Computed properties of ZnTlAs3O6 (R3)

ZnTlAs3O6 was modelled from CdTlN3O6 (R3) by replacing N by As, then replacing Cd by Zn.

Method
Our DFT code relaxed the cell in HSE06, with our DFT code's soft PAW datasets, plane waves to 420 eV, Gaussian smearing of 0.02 eV. A copy was also relaxed with r2SCAN (our DFT code) and the machine-learned potential MACE-MPA-0.

Computing times, on virtual CPUs of a shared AMD EPYC server
Method | k-points | One run
HSE06 (our DFT code) | 4×4×4 | 2 min on 2 CPUs
r2SCAN (our DFT code) | 4×4×4 | 46 s on 1 CPU
OFR2 (VASP) | 4×4×4 | not given
HSE03 (our DFT code) | 3×3×3 | 81 s on 1 CPU
MACE-MPA-0 | n/a | under 1 s on 1 CPU
One run is the wall time to compute the 11-atom cell from scratch, at fixed geometry with those k-points, plus any analysis of its bands, orbitals and charges, which differs between methods. Semilocal runs correct the energies, forces and stresses of HSE03 (our DFT code) for a coarse k-mesh, and a single run's time leaves them out.

A machine-learned potential finds that this structure, once disturbed, distorts and gains at least 16 meV per atom. Spin-orbit coupling is left out of the properties listed below, though the crystal holds Tl.

Properties
Band gap (eV): HSE06 gives 3.90, r2SCAN gives 3.09
Formation energy (eV/atom): HSE06 gives −1.153, r2SCAN gives −1.219, MACE-MPA-0 gives −1.260
Volume per atom (Å³): HSE06 gives 18.40, r2SCAN gives 17.61, MACE-MPA-0 gives 18.98
Harmonic-mean electron mass (m_e): r2SCAN gives 0.735

In HSE06 the gap is indirect. Local-orbital vdW-DF in the program SIESTA has no result, as its relaxation didn't settle in 14 steps.

Stability
At 0 K, HSE06 finds no imaginary vibration at the zone centre, though MACE-MPA-0 finds almost no stiffness against one strain.

Structure
The crystal is trigonal (R3). Its primitive cell in POSCAR format:
ZnTlAs3O6
1.0
4.7246 2.7278 2.6176
-4.7246 2.7278 2.6176
0 -5.4555 2.6176
As O Zn Tl
3 6 1 1
Direct
0.5431 0.9096 0.4177
0.4177 0.5431 0.9096
0.9096 0.4177 0.5431
0.3752 0.0997 0.4455
0.4455 0.3752 0.0997
0.0997 0.4455 0.3752
0.503 0.8364 0.1019
0.1019 0.503 0.8364
0.8364 0.1019 0.503
0.4264 0.4264 0.4264
0.0269 0.0269 0.0269